Computed properties of Fe4CoSi (P4/mmm)

The starting structure is a calculated one from the Alexandria database (agm005935791).

Our DFT code relaxed the cell in r2SCAN, with our DFT code's soft PAW datasets, plane waves to 500 eV, Gaussian smearing of 0.1 eV. That geometry also served for the hybrid HSE06 (our DFT code). A copy was also relaxed with PBEsol (our DFT code).

Computing times, on virtual CPUs of a shared AMD EPYC server
Method | k-points | One run
r2SCAN (our DFT code) | 13×13×5 | 68 s on 1 CPU
r2SCAN (VASP) | 13×13×5 | not given
PBEsol (our DFT code) | 13×13×5 | 40 s on 1 CPU
r2SCAN+rVV10 (our DFT code) | 13×13×5 | 42 s on 1 CPU
HSE06 (our DFT code) | 12×12×5 | 80 s on 12 CPUs
HISS (our DFT code) | 12×12×5 | 1.8 min on 12 CPUs
PBEsol+DMFT (w2dynamics) | 12×12×4 | not given
One run is the wall time to compute the 6-atom cell from scratch, at fixed geometry with those k-points, plus any analysis of its bands, orbitals and charges, which differs between methods. DMFT's k-points and times are for primitive cells, which can have fewer atoms, and one run covers its bands and all the iterations of its loop.

r2SCAN tends to overstate a metal's moments. HSE06 tends to make a metal's bands too wide and its moments too large, so a GGA is often nearer to measurement. Bulk Fe4CoSi was computed with parallel spins. At its relaxed geometry under PBEsol, the lower of two antiparallel starts ends within 15 meV per magnetic atom, so the true order is left open. That test may not hold for r2SCAN, which finds much larger moments.

Method | Formation energy (eV/atom) | Spin moment per atom (μB) | Volume per atom (Å³) | Bulk modulus (GPa)
r2SCAN | −0.155 | 1.95 | 11.40 | n/a
HSE06 | n/a | 2.12 | n/a | n/a
PBEsol | −0.209 | 1.54 | 10.73 | 233

It has no band gap in r2SCAN, and the states at the Fermi level are mainly Fe d. It has none in HSE06 or HISS either. Dynamical mean-field theory (PBEsol+DMFT in w2dynamics; U = 7.3 eV and J = 0.88 eV on Co d; U = 6.6 eV and J = 0.82 eV on Fe d) describes the paramagnet at 600 K. Such results depend on U and J. The paramagnet is a bad metal, in which d electrons of Fe scatter too strongly to form quasiparticles, so it has no mass enhancement. It has unscreened d moments of up to 2.4 μB.

At 0 K, PBEsol finds no imaginary vibration at the zone centre.

The crystal is tetragonal (P4/mmm). Its primitive cell in JSON:
{"lattice_angstrom": [[2.9157, 0.0, 0.0], [0.0, 2.9157, 0.0], [0.0, 0.0, 8.0487]], "species": ["Si", "Fe", "Fe", "Fe", "Fe", "Co"], "fractional": [[0.5, 0.5, 0.5], [0.0, 0.0, 0.3435], [0.0, 0.0, 0.6565], [0.5, 0.5, 0.1708], [0.5, 0.5, 0.8292], [0.0, 0.0, 0.0]]}